Relaxed structures: Sr5Au2Ag

In Sr5Au2Ag, one Au atom in 8 (site 2 of 2) was replaced by Cu or In. All runs used one cell of 32 atoms, in which the atoms and the lattice relaxed.

Sr5Au2Ag (Fmmm), relaxed in PBEsol:
{"group": "Fmmm", "cell": {"a": 11.672, "b": 11.694, "c": 15.402}, "sites": [["Ag", "8f", 0.25, 0.25, 0.25], ["Au", "8g", 0.1259, 0, 0], ["Au", "8h", 0, 0.1259, 0.5], ["Sr", "8e", 0.25, 0.25, 0], ["Sr", "16m", 0, 0.1689, 0.1402], ["Sr", "16n", 0.1689, 0, 0.3599]]}

Cu substituting for Au (site 2 of 2) in Sr5Au2Ag (Fmmm), 1 in 8, relaxed in PBEsol:
{"group": "Cmm2", "cell": {"a": 11.677, "b": 15.441, "c": 11.626}, "sites": [["Ag", "4c", 0.25, 0.25, 0.0002], ["Ag", "4c", 0.25, 0.25, 0.5], ["Au", "2a", 0, 0, 0.1347], ["Au", "2b", 0, 0.5, 0.6241], ["Au", "2b", 0, 0.5, 0.8759], ["Au", "4d", 0.1258, 0, 0.7496], ["Au", "4d", 0.1259, 0.5, 0.2503], ["Cu", "2a", 0, 0, 0.3644], ["Sr", "4d", 0.2498, 0, 0.0009], ["Sr", "4d", 0.2498, 0, 0.4993], ["Sr", "4e", 0, 0.1396, 0.92], ["Sr", "4e", 0, 0.1397, 0.5796], ["Sr", "4e", 0, 0.3597, 0.4195], ["Sr", "4e", 0, 0.3597, 0.0806], ["Sr", "8f", 0.1691, 0.3597, 0.75], ["Sr", "8f", 0.1696, 0.1411, 0.2503]]}

In substituting for Au (site 2 of 2) in Sr5Au2Ag (Fmmm), 1 in 8, relaxed in PBEsol:
{"group": "Cmm2", "cell": {"a": 11.737, "b": 15.482, "c": 11.742}, "sites": [["Ag", "4c", 0.25, 0.25, 0.5012], ["Ag", "4c", 0.25, 0.25, 0.9988], ["Au", "2a", 0, 0, 0.1252], ["Au", "2b", 0, 0.5, 0.6248], ["Au", "2b", 0, 0.5, 0.8757], ["Au", "4d", 0.1249, 0.5, 0.2489], ["Au", "4d", 0.1254, 0, 0.7503], ["In", "2a", 0, 0, 0.374], ["Sr", "4d", 0.2466, 0.5, 0.5014], ["Sr", "4d", 0.2485, 0, 0.9993], ["Sr", "4e", 0, 0.1401, 0.92], ["Sr", "4e", 0, 0.1449, 0.5882], ["Sr", "4e", 0, 0.3594, 0.417], ["Sr", "4e", 0, 0.3608, 0.0793], ["Sr", "8f", 0.1684, 0.36, 0.7516], ["Sr", "8f", 0.1725, 0.1426, 0.2463]]}
